Relaxed structures: MgSiN2

In MgSiN2, every N atom was replaced by P or As. Each began in the structure of MgSiN2, and the atoms and the lattice relaxed within its symmetry.

MgSiP2 (Pna21), relaxed in PBE (VASP):
{"group": "Pna2_1", "cell": {"a": 6.611, "b": 8.073, "c": 6.377}, "sites": [["Mg", "4a", 0.0892, 0.6201, 0.9957], ["P", "4a", 0.0521, 0.1078, 0.3554], ["P", "4a", 0.103, 0.6454, 0.3954], ["Si", "4a", 0.0693, 0.1261, 0.9995]]}

MgSiAs2 (Pna21), relaxed in PBE (VASP):
{"group": "Pna2_1", "cell": {"a": 6.924, "b": 8.377, "c": 6.671}, "sites": [["As", "4a", 0.0546, 0.1114, 0.358], ["As", "4a", 0.1007, 0.6416, 0.3919], ["Mg", "4a", 0.0919, 0.6199, 0.9968], ["Si", "4a", 0.0703, 0.1263, 0.9993]]}
